PtGe3S4Se2Te2 (P1)

PtGe3S4Se2Te2 was built from Pt2S2SeTe (Cm; itself made from PtSSe by substitution) by replacing 75% of the Pt by Sn in an ordered pattern, then replacing Sn by Ge.

How was it computed?
We optimised the atoms and lattice with plane-wave rVV10 in our DFT code. For comparison we relaxed it with the hybrid HSE06+D3(BJ) (our DFT code) and the machine-learned potential PET-OMat-S+D3(BJ).

Computing times, on virtual CPUs of a shared AMD EPYC server
Method | k-points | One run
rVV10 (our DFT code) | 4×4×4 | 1.9 min on 1 CPU
r2SCAN+D3(BJ) (our DFT code) | 4×4×4 | 88 s on 1 CPU
B3PW91 (VASP) | 3×3×2 | not given
HSE06+D3(BJ) (our DFT code) | 3×3×3 | 1.7 min on 2 CPUs
PET-OMat-S+D3(BJ) | n/a | under 1 s on 1 CPU
One run is the wall time to compute the 12-atom cell from scratch, at fixed geometry with those k-points, plus any analysis of its bands, orbitals and charges, which differs between methods. Semilocal runs correct the energies, forces and stresses of HSE06+D3(BJ) (our DFT code) for a coarse k-mesh, and a single run's time leaves them out.

Spin-orbit coupling is left out of the properties listed below, though the crystal holds Pt and Te. The formation energy's elemental references include the S8 molecule. HSE06+D3(BJ) (our DFT code): In tests on layered crystals, this functional made a layer's own lattice about 1% too small, and put the layers about 3% too close. The HSE06+D3(BJ) k-mesh is coarse, which can put its gap about 0.1 eV off. The geometry comes from the rVV10 functional, which tends to make lattice constants too large, by up to about 3%.

Where are the atoms?
Triclinic, P1 (No. 1), with a = 6.390 Å, b = 6.909 Å, c = 7.377 Å, α = 105.6°, β = 90.0°, γ = 116.8°
S (0.271, 0.238, 0.810), (0.297, 0.254, 0.313), (0.787, 0.241, 0.059), (0.790, 0.241, 0.563)
Se (0.372, 0.750, 0.187), (0.394, 0.764, 0.691)
Te (0.861, 0.724, 0.924), (0.864, 0.726, 0.437)
Ge (0.347, 0.017, 0.007), (0.347, 0.019, 0.501), (0.831, 0.016, 0.254)
Pt (0.838, 0.010, 0.752)

What does the calculation predict?
Band gap (eV): rVV10 gives 0.10, HSE06+D3(BJ) gives 0.66
Formation energy (eV/atom): rVV10 gives −0.205, HSE06+D3(BJ) gives −0.296, PET-OMat-S+D3(BJ) gives −0.250
Volume per atom (Å³): rVV10 gives 23.09, HSE06+D3(BJ) gives 20.90, PET-OMat-S+D3(BJ) gives 21.57
Bulk modulus (GPa): rVV10 gives 39, PET-OMat-S+D3(BJ) gives 31

What is known of its stability?
At 0 K, rVV10 finds no imaginary vibration at the zone centre.